Relaxed structures: Mo4GaSe8

Films of Mo4GaSe8 with (001) faces were cut to different thicknesses. Each has the bulk's composition, and bare surfaces. The in-plane lattice was held at the bulk's, and all atoms relaxed.

The (001) surface of Mo4GaSe8 (F-43m), 5.1 Å film, spin-polarized, relaxed in PBEsol:
13
Lattice="7.1554 0 0 0 7.1554 0 0 0 15.7836" pbc="T T F"
Se 1.695 3.578 6.363
Se 5.461 3.578 6.363
Se 2.039 0 6.547
Se 5.116 0 6.547
Mo 3.578 2.084 7.019
Mo 3.578 5.071 7.019
Ga 0 0 7.892
Mo 2.084 3.578 8.764
Mo 5.071 3.578 8.764
Se 0 2.039 9.237
Se 0 5.116 9.237
Se 3.578 1.695 9.42
Se 3.578 5.461 9.42

The (001) surface of Mo4GaSe8 (F-43m), 10.1 Å film, spin-polarized, relaxed in PBEsol:
26
Lattice="7.1554 0 0 0 7.1554 0 0 0 20.8431" pbc="T T F"
Se 2.051 0 6.504
Se 5.104 0 6.504
Se 1.677 3.578 6.464
Se 5.478 3.578 6.464
Mo 3.578 2.104 7.051
Mo 3.578 5.051 7.051
Ga 0 0 7.79
Mo 2.101 3.578 8.912
Mo 5.055 3.578 8.912
Se 0 1.96 9.263
Se 0 5.196 9.263
Se 3.578 1.661 9.399
Se 3.578 5.495 9.399
Se 1.917 0 11.444
Se 5.238 0 11.444
Se 1.618 3.578 11.58
Se 5.537 3.578 11.58
Mo 0 1.477 11.931
Mo 0 5.678 11.931
Ga 3.578 3.578 13.053
Mo 1.473 0 13.792
Mo 5.682 0 13.792
Se 3.578 1.527 14.339
Se 3.578 5.629 14.339
Se 0 1.9 14.379
Se 0 5.255 14.379

The (001) surface of Mo4GaSe8 (F-43m), 15.2 Å film, spin-polarized, relaxed in PBEsol:
39
Lattice="7.1554 0 0 0 7.1554 0 0 0 25.9026" pbc="T T F"
Se 2.053 0 6.501
Se 5.103 0 6.501
Se 1.682 3.578 6.461
Se 5.474 3.578 6.461
Mo 3.578 2.102 7.058
Mo 3.578 5.053 7.058
Ga 0 0 7.782
Mo 2.097 3.578 8.91
Mo 5.058 3.578 8.91
Se 0 1.948 9.264
Se 0 5.207 9.264
Se 3.578 1.661 9.408
Se 3.578 5.494 9.408
Se 1.955 0 11.569
Se 5.2 0 11.569
Se 1.599 3.578 11.564
Se 5.557 3.578 11.564
Mo 0 1.436 11.939
Mo 0 5.72 11.939
Ga 3.578 3.578 12.951
Mo 1.436 0 13.964
Mo 5.72 0 13.964
Se 3.578 1.599 14.339
Se 0 1.955 14.333
Se 0 5.2 14.333
Se 3.578 5.557 14.339
Se 1.661 3.578 16.494
Se 5.494 3.578 16.494
Se 1.948 0 16.638
Se 5.207 0 16.638
Mo 3.578 2.097 16.992
Mo 3.578 5.058 16.992
Ga 0 0 18.121
Mo 2.102 3.578 18.844
Mo 5.053 3.578 18.844
Se 3.578 1.682 19.442
Se 0 2.053 19.402
Se 0 5.103 19.402
Se 3.578 5.474 19.442
